Relaxed structures: Pt9AuCu2

One point defect at a time was put into Pt9AuCu2: Pt vacancy (site 2 of 4); Au vacancy. The perfect cell has 48 atoms. Its lattice was held, and the atoms relaxed.

Pt9AuCu2 (P4/mmm), relaxed in r2SCAN:
{"group": "P4/mmm", "cell": {"a": 3.899, "c": 11.744}, "sites": [["Au", "1c", 0.5, 0.5, 0], ["Cu", "2h", 0.5, 0.5, 0.3368], ["Pt", "1a", 0, 0, 0], ["Pt", "2e", 0, 0.5, 0.5], ["Pt", "2g", 0, 0, 0.3382], ["Pt", "4i", 0, 0.5, 0.176]]}

Pt9AuCu2 (P4/mmm), relaxed in PBEsol:
{"group": "P4/mmm", "cell": {"a": 3.877, "c": 11.667}, "sites": [["Au", "1c", 0.5, 0.5, 0], ["Cu", "2h", 0.5, 0.5, 0.3369], ["Pt", "1a", 0, 0, 0], ["Pt", "2e", 0, 0.5, 0.5], ["Pt", "2g", 0, 0, 0.3378], ["Pt", "4i", 0, 0.5, 0.1755]]}

A neutral Pt vacancy (site 2 of 4) in Pt9AuCu2 (P4/mmm), 48-atom cell, relaxed in r2SCAN:
{"group": "Immm", "cell": {"a": 7.798, "b": 7.798, "c": 23.489}, "sites": [["Au", "8l", 0, 0.2515, 0.2502], ["Cu", "8l", 0, 0.249, 0.0816], ["Cu", "8l", 0, 0.2546, 0.4211], ["Pt", "2a", 0, 0, 0], ["Pt", "2c", 0, 0, 0.5], ["Pt", "2d", 0, 0.5, 0], ["Pt", "4i", 0, 0, 0.1618], ["Pt", "4i", 0, 0, 0.3379], ["Pt", "4j", 0, 0.5, 0.1628], ["Pt", "4j", 0, 0.5, 0.3398], ["Pt", "8m", 0.2445, 0.5, 0.4215], ["Pt", "8m", 0.2483, 0, 0.2495], ["Pt", "8m", 0.2494, 0, 0.419], ["Pt", "8n", 0.2492, 0.2481, 0], ["Pt", "16o", 0.2493, 0.251, 0.3388]]}

A neutral Pt vacancy (site 2 of 4) in Pt9AuCu2 (P4/mmm), 48-atom cell, relaxed in PBEsol:
{"group": "Immm", "cell": {"a": 7.755, "b": 7.755, "c": 23.333}, "sites": [["Au", "8l", 0, 0.2488, 0.2499], ["Cu", "8l", 0, 0.2455, 0.0791], ["Cu", "8l", 0, 0.2509, 0.4185], ["Pt", "2b", 0, 0.5, 0.5], ["Pt", "2c", 0, 0, 0.5], ["Pt", "2d", 0, 0.5, 0], ["Pt", "4i", 0, 0, 0.1608], ["Pt", "4i", 0, 0, 0.3371], ["Pt", "4j", 0, 0.5, 0.1623], ["Pt", "4j", 0, 0.5, 0.3383], ["Pt", "8m", 0.2443, 0, 0.0787], ["Pt", "8m", 0.2485, 0.5, 0.2506], ["Pt", "8m", 0.2493, 0.5, 0.0812], ["Pt", "8n", 0.2493, 0.2515, 0.5], ["Pt", "16o", 0.2493, 0.2492, 0.1615]]}

A neutral Au vacancy in Pt9AuCu2 (P4/mmm), 48-atom cell, relaxed in r2SCAN:
{"group": "I4/mmm", "cell": {"a": 7.798, "c": 23.489}, "sites": [["Au", "2b", 0, 0, 0.5], ["Au", "4c", 0, 0.5, 0], ["Cu", "4e", 0, 0, 0.168], ["Cu", "4e", 0, 0, 0.3325], ["Cu", "8g", 0, 0.5, 0.1676], ["Pt", "8h", 0.2407, 0.2407, 0], ["Pt", "16m", 0.2489, 0.2489, 0.1681], ["Pt", "16n", 0, 0.2445, 0.0856], ["Pt", "16n", 0, 0.2499, 0.2502], ["Pt", "16n", 0, 0.2514, 0.4131]]}

A neutral Au vacancy in Pt9AuCu2 (P4/mmm), 48-atom cell, relaxed in PBEsol:
{"group": "I4/mmm", "cell": {"a": 7.755, "c": 23.333}, "sites": [["Au", "2a", 0, 0, 0], ["Au", "4c", 0, 0.5, 0], ["Cu", "4e", 0, 0, 0.1675], ["Cu", "4e", 0, 0, 0.3319], ["Cu", "8g", 0, 0.5, 0.1676], ["Pt", "8h", 0.2412, 0.2412, 0.5], ["Pt", "16m", 0.2489, 0.2489, 0.332], ["Pt", "16n", 0, 0.2446, 0.4145], ["Pt", "16n", 0, 0.25, 0.2498], ["Pt", "16n", 0, 0.2515, 0.0867]]}
